Relaxed structures: SnO2

Films of SnO2 with (100) faces were cut to different thicknesses. Each has the bulk's composition, and bare surfaces. The in-plane lattice was held at the bulk's, and all atoms relaxed.

The (100) surface of SnO2 (P42/nmc), 7.2 Å film, relaxed in PBE:
12
Lattice="3.5932 0 0 0 5.5311 0 0 0 18.3889" pbc="T T F"
O 1.797 3.887 6.334
O 1.797 0.882 6.41
Sn 0 5.012 6.81
Sn 1.797 2.297 7.894
O 0 3.378 8.144
O 0 0.767 8.417
O 1.797 1.998 9.972
O 1.797 4.919 10.245
Sn 0 0.469 10.495
Sn 1.797 3.285 11.579
O 0 1.883 11.979
O 0 4.41 12.055

The (100) surface of SnO2 (P42/nmc), 10.8 Å film, relaxed in PBE:
18
Lattice="3.5932 0 0 0 5.5311 0 0 0 21.9815" pbc="T T F"
O 1.797 3.509 6.31
O 1.797 0.514 6.39
Sn 0 4.634 6.763
Sn 1.797 1.918 7.9
O 0 3.002 8.123
O 0 0.394 8.369
O 1.797 1.558 9.992
O 1.797 4.439 10.125
Sn 0 5.457 10.39
Sn 1.797 2.839 11.591
O 0 3.857 11.857
O 0 1.207 11.99
O 1.797 2.372 13.613
O 1.797 5.294 13.859
Sn 0 0.847 14.082
Sn 1.797 3.663 15.218
O 0 2.251 15.592
O 0 4.787 15.672

The (100) surface of SnO2 (P42/nmc), 14.4 Å film, relaxed in PBE:
24
Lattice="3.5932 0 0 0 5.5311 0 0 0 25.5741" pbc="T T F"
O 1.797 3.157 6.284
O 1.797 0.165 6.368
Sn 0 4.279 6.732
Sn 1.797 1.564 7.884
O 0 2.648 8.097
O 0 0.033 8.342
O 1.797 1.197 9.973
O 1.797 4.064 10.111
Sn 0 5.078 10.35
Sn 1.797 2.462 11.6
O 0 3.476 11.84
O 0 0.829 11.946
O 1.797 1.936 13.628
O 1.797 4.821 13.734
Sn 0 0.303 13.974
Sn 1.797 3.219 15.224
O 0 4.232 15.463
O 0 1.568 15.601
O 1.797 2.732 17.232
O 1.797 0.117 17.477
Sn 0 1.201 17.69
Sn 1.797 4.017 18.842
O 0 2.601 19.206
O 0 5.14 19.29
